Orthorhombic Cr3PtAsP from first principles

The starting structure is that of Fe3NiP2 (Pmc21), with Fe replaced by Cr, Ni replaced by Pt, and the P on one of its sites replaced by As.

VASP relaxed the atoms and the lattice in PBE, with PBE PAW potentials (P, Cr_pv, As, Pt), a 520 eV cutoff, Gaussian smearing of 0.1 eV and 8×4×2 k-points along the computed cell's own vectors. The spins are collinear and spin–orbit coupling is left out, so no moment has an orbital part. An atom's moment is the part within a sphere round it, so the atoms' moments needn't add up to the cell's. In a test, such moments on V to Ni lay typically 0.2 to 0.4 μB from measured ordered moments. In a test, a search of spin orders like the one below ended with antiparallel spins for three in four known antiferromagnets, and with parallel ones for seven in eight ferromagnets.

Computing times, on virtual CPUs of a shared Intel Xeon server
Method | k-points | Work | Runs | Total CPU time
PBE (VASP) | 8×4×2 | 1 cell of 24 atoms, relaxed | 24 | 47 h
A total includes any relaxation, mostly from another method's geometry, and further runs for band edges, spin states, other properties or references, whose cells and meshes can differ.

The atoms moved far, or the cell changed much in shape, as it relaxed. So its bonds may not be those of the starting structure. The PBE formation energy is against the pure elements, each relaxed by the same method, and has no fitted corrections. In a test on known compounds, such values lay typically 0.05 eV per atom from measured enthalpies, and over 0.18 in one case of ten. It doesn't show whether the crystal is stable against other compounds.

Net spin moment of the 24-atom cell: PBE gives 0.00 μB
Formation energy: PBE gives −0.186 eV/atom
Volume: PBE gives 14.35 Å³ per atom

In PBE the state given has antiparallel spins that cancel, and no gap or one of under 0.1 eV. Its spins started with sizes of 3 μB on Cr. The cell was doubled to hold this order. The crystal was first relaxed from a start with parallel spins, and two other patterns of signs were then tried at that geometry. The lower lay 3 meV per atom of Cr below the first state, so it was relaxed in its turn and is the one given. The first had antiparallel spins that don't cancel, with a net moment of 11.05 μB for this cell. So small a difference leaves the true order open. The relaxation kept the symmetry of the atoms and their starting spins. Any distortions of under 0.02 Å were then averaged out.

The crystal is orthorhombic (Pmc21). Its 24-atom cell in POSCAR format:
Cr3PtAsP
1.0
-3.4455 0 0
0 0 -6.289
0 -15.8975 0
P Cr As Pt
4 12 4 4
Direct
0.5 0.728 0.7009
0.5 0.228 0.7991
0.5 0.728 0.2009
0.5 0.228 0.2991
0 0.0313 0.7263
0 0.5313 0.7737
0.5 0.8613 0.839
0.5 0.3613 0.661
0 0.1321 0.8976
0 0.6321 0.6024
0 0.0313 0.2263
0 0.5313 0.2737
0.5 0.8613 0.339
0.5 0.3613 0.161
0 0.1321 0.3976
0 0.6321 0.1024
0 0.2637 0.5437
0 0.7637 0.9563
0 0.2637 0.0437
0 0.7637 0.4563
0.5 0.9836 0.5931
0.5 0.4836 0.9069
0.5 0.9836 0.0931
0.5 0.4836 0.4069

Spin moments in μB, in the same order of atoms:
PBE: −0.05 −0.05 0.05 0.05 2.48 2.48 −2.01 −2.01 2.05 2.05 −2.48 −2.48 2.01 2.01 −2.05 −2.05 0.02 0.02 −0.02 −0.02 0.01 0.01 −0.01 −0.01